Relaxed structures: CaHfN2

In CaHfN2, every Hf atom was replaced by Ti or Zr. Each began in the structure of CaHfN2, and the atoms and the lattice relaxed within its symmetry.

CaHfN2 (R-3m), relaxed in LDA (Quantum ESPRESSO):
{"group": "R-3m", "cell": {"a": 3.231, "c": 16.476}, "sites": [["Ca", "3a", 0, 0, 0], ["Hf", "3b", 0, 0, 0.5], ["N", "6c", 0, 0, 0.2381]]}

CaTiN2 (R-3m), unstable to distortion according to a learned potential, relaxed in r2SCAN (VASP):
{"group": "R-3m", "cell": {"a": 3.13, "c": 16.388}, "sites": [["Ca", "3a", 0, 0, 0], ["N", "6c", 0, 0, 0.2349], ["Ti", "3b", 0, 0, 0.5]]}

CaTiN2 (R-3m), unstable to distortion according to a learned potential, relaxed in PBEsol (VASP):
{"group": "R-3m", "cell": {"a": 3.105, "c": 16.263}, "sites": [["Ca", "3a", 0, 0, 0], ["N", "6c", 0, 0, 0.2351], ["Ti", "3b", 0, 0, 0.5]]}

CaTiN2 (R-3m), unstable to distortion according to a learned potential, relaxed in LDA (Quantum ESPRESSO):
{"group": "R-3m", "cell": {"a": 3.075, "c": 16.107}, "sites": [["Ca", "3a", 0, 0, 0], ["N", "6c", 0, 0, 0.2353], ["Ti", "3b", 0, 0, 0.5]]}

CaZrN2 (R-3m), relaxed in LDA (Quantum ESPRESSO):
{"group": "R-3m", "cell": {"a": 3.262, "c": 16.52}, "sites": [["Ca", "3a", 0, 0, 0], ["N", "6c", 0, 0, 0.2388], ["Zr", "3b", 0, 0, 0.5]]}

CaTiN2 (R-3m), held on the lattice of CaHfN2, relaxed in r2SCAN (VASP):
{"group": "R-3m", "cell": {"a": 3.274, "c": 16.761}, "sites": [["Ca", "3a", 0, 0, 0], ["N", "6c", 0, 0, 0.2337], ["Ti", "3b", 0, 0, 0.5]]}

CaTiN2 (R-3m), held on the lattice of CaHfN2, relaxed in PBEsol (VASP):
{"group": "R-3m", "cell": {"a": 3.256, "c": 16.641}, "sites": [["Ca", "3a", 0, 0, 0], ["N", "6c", 0, 0, 0.2338], ["Ti", "3b", 0, 0, 0.5]]}

CaTiN2 (R-3m), held on the lattice of CaHfN2, relaxed in LDA (Quantum ESPRESSO):
{"group": "R-3m", "cell": {"a": 3.231, "c": 16.476}, "sites": [["Ca", "3a", 0, 0, 0], ["N", "6c", 0, 0, 0.234], ["Ti", "3b", 0, 0, 0.5]]}
